Relaxed structures: SiGe

In SiGe, one Si atom in 32 was replaced by P or Sb. All runs used one cell of 64 atoms, in which the atoms and the lattice relaxed.

SiGe (P4122), relaxed in r2SCAN+SOC:
{"group": "P4_122", "cell": {"a": 5.55, "c": 5.546}, "sites": [["Ge", "4b", 0.2445, 0.5, 0.25], ["Si", "4a", 0, 0.2449, 0]]}

P substituting for Si in SiGe (P4122), 1 in 32, relaxed in r2SCAN:
64
Lattice="0 -0.0008 11.0886 11.0955 -0.0004 5.5443 0 11.0734 5.5435" pbc="T T T"
Ge 2.778 1.362 2.763
P 1.346 0 4.158
Si 6.922 0 4.158
Ge 4.194 2.771 4.177
Si 1.356 5.556 4.159
Si 0.004 1.34 5.531
Si 5.562 1.353 5.54
Ge 2.773 4.198 5.541
Si 4.193 0.022 6.926
Si 9.745 0.018 6.941
Ge 1.368 2.759 6.915
Ge 6.902 2.774 6.93
Si 4.195 5.536 6.93
Ge 1.368 8.314 6.944
Ge 2.774 1.352 8.321
Ge 8.308 1.351 8.32
Si 5.547 4.183 8.319
Si 11.092 4.199 8.323
Ge 2.773 6.875 8.319
Ge 8.322 6.89 8.319
Si 0.004 9.733 8.328
Si 5.562 9.72 8.32
Si 1.354 -0.001 9.702
Si 6.887 -0.001 9.702
Ge 4.193 2.768 9.704
Ge 9.745 2.762 9.687
Si 1.356 5.516 9.701
Si 6.907 5.535 9.701
Ge 4.194 8.302 9.683
Ge 9.741 8.305 9.706
Si 5.538 1.355 11.096
Ge 2.778 4.173 11.098
Ge 8.327 4.178 11.094
Si 5.546 6.892 11.092
Si 11.093 6.902 11.1
Ge 2.778 9.711 11.097
Ge 8.333 9.72 11.1
Ge 1.327 2.77 12.479
Ge 6.903 2.765 12.474
Si 4.189 5.536 12.474
Si 9.743 5.536 12.474
Ge 1.327 8.302 12.47
Ge 6.903 8.307 12.475
Ge 8.333 1.352 13.848
Si 11.093 4.17 13.848
Si 5.546 4.18 13.856
Ge 2.778 6.899 13.851
Ge 8.327 6.894 13.855
Si 5.538 9.717 13.852
Ge 9.741 2.767 15.242
Si 6.907 5.537 15.247
Ge 4.193 8.304 15.245
Ge 9.745 8.31 15.261
Si 11.092 1.35 16.626
Ge 8.322 4.182 16.63
Si 5.547 6.889 16.63
Si 11.092 6.873 16.626
Ge 2.774 9.72 16.627
Ge 8.308 9.721 16.629
Si 9.732 5.536 18.019
Ge 6.902 8.299 18.018
Si 4.193 11.05 18.022
Si 9.745 11.054 18.007
Si 11.092 9.721 19.411

P substituting for Si in SiGe (P4122), 1 in 32, relaxed in PBEsol:
64
Lattice="0 -0.0103 11.0646 11.0942 -0.0052 5.5323 0 11.0721 5.522" pbc="T T T"
Ge 2.775 1.362 2.757
P 1.348 -0.004 4.149
Si 6.926 -0.004 4.149
Si 1.356 5.558 4.147
Ge 4.198 2.77 4.166
Si 0.002 1.332 5.513
Si 5.562 1.347 5.524
Ge 2.773 4.197 5.525
Si 4.194 0.015 6.909
Si 9.747 0.014 6.93
Ge 1.368 2.751 6.894
Ge 6.899 2.77 6.912
Si 4.198 5.532 6.91
Ge 1.368 8.313 6.927
Ge 2.773 1.344 8.301
Ge 8.303 1.344 8.301
Si 5.545 4.18 8.297
Si 11.089 4.197 8.303
Ge 2.773 6.867 8.296
Ge 8.319 6.884 8.295
Si 0.002 9.733 8.308
Si 5.562 9.718 8.296
Si 1.355 -0.009 9.682
Si 6.882 -0.009 9.682
Ge 4.195 2.761 9.68
Ge 9.745 2.755 9.662
Si 1.356 5.507 9.673
Si 6.906 5.529 9.676
Ge 4.198 8.295 9.654
Ge 9.741 8.299 9.679
Si 5.534 1.345 11.072
Ge 2.778 4.166 11.07
Ge 8.326 4.171 11.066
Si 5.545 6.883 11.063
Si 11.091 6.897 11.073
Ge 2.775 9.702 11.063
Ge 8.334 9.715 11.071
Ge 1.326 2.763 12.449
Ge 6.901 2.755 12.444
Si 4.191 5.527 12.443
Si 9.744 5.527 12.443
Ge 1.326 8.291 12.436
Ge 6.901 8.299 12.441
Ge 8.334 1.34 13.814
Si 5.545 4.171 13.822
Si 11.091 4.157 13.812
Ge 2.778 6.888 13.815
Ge 8.326 6.883 13.819
Si 5.534 9.709 13.813
Ge 9.741 2.755 15.206
Si 6.906 5.525 15.209
Ge 4.195 8.293 15.206
Ge 9.745 8.299 15.223
Si 11.089 1.336 16.589
Ge 8.319 4.17 16.59
Si 5.545 6.874 16.588
Si 11.089 6.857 16.582
Ge 2.773 9.71 16.584
Ge 8.303 9.71 16.584
Si 9.731 5.522 17.975
Ge 6.899 8.284 17.973
Si 4.194 11.039 17.977
Si 9.747 11.04 17.955
Si 11.089 9.707 19.361

P substituting for Si in SiGe (P4122), 1 in 32, relaxed in HSE06:
64
Lattice="0 -0.0024 11.094 11.1092 -0.0012 5.547 0 11.0803 5.5446" pbc="T T T"
Ge 2.78 1.364 2.766
P 1.352 -0.001 4.16
Si 6.932 -0.001 4.16
Ge 4.202 2.772 4.18
Si 1.358 5.561 4.161
Si 0.005 1.336 5.531
Si 5.569 1.351 5.542
Ge 2.776 4.2 5.542
Si 4.198 0.021 6.929
Si 9.758 0.018 6.946
Ge 1.369 2.759 6.918
Ge 6.908 2.775 6.933
Si 4.201 5.539 6.933
Ge 1.369 8.319 6.947
Ge 2.777 1.353 8.325
Ge 8.317 1.352 8.324
Si 5.554 4.187 8.322
Si 11.105 4.203 8.327
Ge 2.776 6.879 8.323
Ge 8.331 6.894 8.322
Si 0.005 9.742 8.334
Si 5.569 9.728 8.323
Si 1.356 -0.002 9.707
Si 6.895 -0.002 9.707
Ge 4.2 2.768 9.708
Ge 9.758 2.763 9.691
Si 1.358 5.518 9.705
Si 6.915 5.537 9.705
Ge 4.202 8.306 9.685
Ge 9.754 8.309 9.71
Si 5.544 1.353 11.102
Ge 2.781 4.173 11.103
Ge 8.337 4.179 11.099
Si 5.553 6.893 11.097
Si 11.107 6.904 11.105
Ge 2.78 9.715 11.1
Ge 8.344 9.724 11.105
Ge 1.327 2.771 12.485
Ge 6.91 2.765 12.48
Si 4.195 5.538 12.48
Si 9.755 5.538 12.48
Ge 1.327 8.305 12.475
Ge 6.91 8.311 12.479
Ge 8.344 1.352 13.855
Si 5.553 4.183 13.862
Si 11.107 4.172 13.854
Ge 2.781 6.903 13.856
Ge 8.337 6.897 13.861
Si 5.544 9.724 13.857
Ge 9.754 2.767 15.249
Si 6.915 5.539 15.254
Ge 4.2 8.308 15.251
Ge 9.758 8.313 15.269
Si 11.105 1.347 16.635
Ge 8.331 4.182 16.637
Si 5.554 6.889 16.637
Si 11.105 6.873 16.632
Ge 2.777 9.724 16.634
Ge 8.317 9.724 16.636
Si 9.743 5.537 18.027
Ge 6.908 8.301 18.026
Si 4.198 11.056 18.03
Si 9.758 11.058 18.013
Si 11.105 9.726 19.419

Sb substituting for Si in SiGe (P4122), 1 in 32, relaxed in r2SCAN:
64
Lattice="0 0.0016 11.1353 11.1548 0.0008 5.5677 0 11.0941 5.5693" pbc="T T T"
Ge 2.914 1.48 2.657
Si 0 4.195 2.782
Sb 1.373 0.001 4.176
Si 6.926 0.001 4.176
Ge 4.25 2.808 4.197
Si 1.362 5.533 4.176
Si 5.583 1.354 5.573
Ge 2.785 4.198 5.573
Si 9.76 0.01 6.923
Ge 1.373 8.289 6.921
Si 4.249 0.018 7
Ge 1.373 2.807 7
Ge 6.939 2.779 6.961
Si 4.217 5.548 6.96
Ge 8.364 1.352 8.347
Ge 2.785 6.897 8.348
Si 5.583 9.741 8.348
Ge 2.787 1.354 8.364
Si 5.577 4.194 8.351
Ge 8.365 6.899 8.351
Si 1.363 0.001 9.743
Si 6.956 0.001 9.743
Ge 4.219 2.778 9.742
Ge 9.761 2.803 9.731
Si 6.941 5.547 9.74
Si 1.362 5.562 9.745
Ge 4.25 8.287 9.724
Ge 9.787 8.317 9.742
Si 5.596 1.362 11.117
Ge 2.795 4.212 11.119
Ge 8.352 4.207 11.14
Si 0 6.9 11.139
Si 5.59 6.889 11.138
Si 11.147 6.885 11.118
Ge 8.347 9.734 11.119
Si 11.042 1.47 11.251
Ge 2.914 9.616 11.264
Ge 1.343 2.807 12.488
Ge 6.937 2.777 12.528
Si 4.215 5.548 12.528
Si 9.789 5.548 12.528
Ge 6.937 8.32 12.528
Ge 1.343 8.29 12.568
Si 11.042 9.627 13.805
Ge 8.347 1.363 13.937
Si 5.59 4.208 13.918
Si 11.147 4.212 13.938
Ge 2.795 6.885 13.937
Ge 8.352 6.89 13.916
Si 5.596 9.735 13.939
Ge 9.787 2.78 15.315
Si 6.941 5.55 15.317
Ge 4.219 8.319 15.314
Ge 9.761 8.294 15.325
Si 11.153 1.355 16.691
Ge 8.365 4.197 16.706
Si 5.577 6.903 16.705
Ge 2.787 9.743 16.692
Ge 8.364 9.745 16.709
Si 9.788 5.549 18.096
Ge 6.939 8.318 18.095
Si 4.249 11.079 18.056
Si 9.76 11.087 18.134
Si 11.153 9.744 19.501

Sb substituting for Si in SiGe (P4122), 1 in 32, relaxed in PBEsol:
64
Lattice="0 -0.0024 11.1037 11.1406 -0.0012 5.5519 0 11.1264 5.5494" pbc="T T T"
Ge 2.912 1.488 2.647
Si -0.001 4.21 2.773
Sb 1.373 -0.001 4.164
Si 6.917 -0.001 4.164
Ge 4.248 2.817 4.188
Si 1.359 5.549 4.162
Si 5.576 1.354 5.557
Ge 2.782 4.212 5.557
Si 9.749 0.008 6.903
Ge 6.929 2.785 6.94
Si 4.215 5.562 6.939
Ge 1.372 8.311 6.897
Si 4.246 0.016 6.981
Ge 1.372 2.814 6.98
Ge 2.784 1.354 8.339
Ge 8.353 1.352 8.322
Si 5.57 4.205 8.327
Ge 2.782 6.913 8.32
Ge 8.353 6.917 8.324
Si 5.576 9.77 8.321
Si 1.361 -0.002 9.716
Si 6.947 -0.002 9.716
Ge 4.215 2.783 9.713
Ge 9.75 2.809 9.699
Si 1.359 5.575 9.715
Si 6.931 5.56 9.71
Ge 4.248 8.307 9.689
Ge 9.776 8.339 9.711
Si 5.588 1.361 11.084
Ge 2.791 4.222 11.085
Ge 8.342 4.217 11.108
Si -0.001 6.914 11.104
Si 5.583 6.904 11.104
Si 11.131 6.901 11.083
Ge 8.336 9.76 11.085
Si 11.027 1.472 11.219
Ge 2.912 9.636 11.23
Ge 1.336 2.813 12.449
Ge 6.926 2.781 12.491
Si 4.211 5.561 12.49
Si 9.779 5.561 12.49
Ge 1.336 8.309 12.532
Ge 6.926 8.341 12.49
Si 11.027 9.65 13.762
Ge 8.336 1.363 13.896
Si 5.583 4.218 13.876
Si 11.131 4.221 13.898
Ge 2.791 6.9 13.896
Ge 8.342 6.905 13.873
Si 5.588 9.762 13.897
Ge 9.776 2.783 15.27
Si 6.931 5.562 15.271
Ge 4.215 8.339 15.268
Ge 9.75 8.313 15.282
Si 11.138 1.351 16.642
Ge 2.784 9.768 16.642
Ge 8.353 4.205 16.657
Si 5.57 6.917 16.654
Ge 8.353 9.77 16.659
Si 9.777 5.56 18.042
Ge 6.929 8.337 18.041
Si 4.246 11.106 18
Si 9.749 11.114 18.078
Si 11.138 9.769 19.443

Sb substituting for Si in SiGe (P4122), 1 in 32, relaxed in r2SCAN+SOC:
64
Lattice="0 0.0012 11.132 11.1558 0.0006 5.566 0 11.0937 5.5672" pbc="T T T"
Ge 2.915 1.48 2.656
Si 0 4.195 2.781
Sb 1.373 0 4.175
Si 6.927 0 4.175
Ge 4.25 2.808 4.196
Si 1.362 5.533 4.174
Si 5.584 1.354 5.571
Ge 2.785 4.198 5.572
Si 9.761 0.01 6.921
Ge 1.373 8.288 6.918
Si 4.25 0.018 6.998
Ge 1.373 2.806 6.998
Ge 6.94 2.779 6.959
Si 4.218 5.547 6.958
Ge 8.364 1.351 8.344
Si 5.578 4.193 8.348
Ge 2.785 6.897 8.345
Ge 8.366 6.899 8.348
Si 5.584 9.741 8.345
Ge 2.788 1.354 8.361
Si 1.363 0.001 9.741
Si 6.957 0.001 9.741
Ge 4.22 2.778 9.739
Ge 9.762 2.803 9.727
Si 6.942 5.546 9.737
Si 1.362 5.561 9.742
Ge 4.25 8.287 9.72
Ge 9.788 8.317 9.738
Si 5.596 1.362 11.113
Ge 2.795 4.212 11.115
Ge 8.353 4.207 11.137
Si 0 6.9 11.135
Si 5.591 6.888 11.135
Si 11.147 6.885 11.114
Ge 8.347 9.733 11.115
Si 11.043 1.47 11.247
Ge 2.915 9.615 11.26
Ge 1.343 2.807 12.484
Ge 6.937 2.776 12.524
Si 4.215 5.548 12.524
Si 9.79 5.548 12.524
Ge 6.937 8.319 12.524
Ge 1.343 8.289 12.565
Si 11.043 9.626 13.801
Ge 8.347 1.363 13.933
Si 5.591 4.208 13.914
Si 11.147 4.211 13.934
Ge 2.795 6.884 13.933
Ge 8.353 6.889 13.911
Si 5.596 9.734 13.935
Ge 9.788 2.779 15.31
Si 6.942 5.549 15.312
Ge 4.22 8.318 15.31
Ge 9.762 8.293 15.321
Si 11.154 1.354 16.686
Ge 8.366 4.197 16.7
Si 5.578 6.902 16.7
Ge 2.788 9.742 16.687
Ge 8.364 9.744 16.704
Si 4.25 11.078 18.05
Si 9.789 5.548 18.09
Ge 6.94 8.317 18.089
Si 9.761 11.086 18.128
Si 11.154 9.743 19.494

Sb substituting for Si in SiGe (P4122), 1 in 32, relaxed in HSE06:
64
Lattice="0 0.0003 11.1387 11.1661 0.0001 5.5694 0 11.1011 5.5696" pbc="T T T"
Ge 2.915 1.479 2.66
Si 0 4.2 2.783
Sb 1.375 0 4.177
Si 6.934 0 4.177
Ge 4.255 2.809 4.2
Si 1.363 5.538 4.177
Si 5.589 1.352 5.574
Ge 2.787 4.2 5.574
Si 9.77 0.01 6.925
Ge 1.374 8.294 6.923
Si 4.253 0.017 7.002
Ge 1.374 2.807 7.001
Ge 6.945 2.78 6.963
Si 4.222 5.551 6.962
Ge 8.371 1.353 8.349
Ge 2.787 6.901 8.349
Si 5.589 9.749 8.35
Ge 2.79 1.355 8.366
Si 5.583 4.198 8.353
Ge 8.373 6.904 8.353
Si 1.364 0 9.746
Si 6.962 0 9.746
Ge 4.225 2.779 9.744
Ge 9.773 2.804 9.732
Si 6.948 5.55 9.742
Si 1.363 5.563 9.747
Ge 4.255 8.292 9.724
Ge 9.799 8.322 9.744
Si 5.601 1.36 11.121
Ge 2.798 4.212 11.122
Ge 8.361 4.207 11.143
Si 0 6.901 11.141
Si 5.595 6.891 11.141
Si 11.158 6.888 11.121
Ge 8.356 9.739 11.122
Si 11.055 1.465 11.251
Ge 2.915 9.622 11.263
Ge 1.342 2.807 12.492
Ge 6.942 2.777 12.532
Si 4.219 5.551 12.531
Si 9.799 5.551 12.531
Ge 6.942 8.325 12.531
Ge 1.342 8.295 12.571
Si 11.055 9.636 13.811
Ge 8.356 1.363 13.941
Si 5.595 4.211 13.922
Si 11.158 4.214 13.941
Ge 2.798 6.889 13.94
Ge 8.361 6.894 13.919
Si 5.601 9.742 13.942
Ge 9.799 2.779 15.319
Si 6.948 5.552 15.32
Ge 4.225 8.323 15.318
Ge 9.773 8.298 15.33
Si 11.164 1.351 16.696
Ge 8.373 4.197 16.71
Si 5.583 6.904 16.709
Ge 2.79 9.747 16.696
Ge 8.371 9.749 16.713
Si 9.799 5.551 18.101
Ge 6.945 8.321 18.1
Si 4.253 11.084 18.061
Si 9.77 11.092 18.137
Si 11.164 9.75 19.505
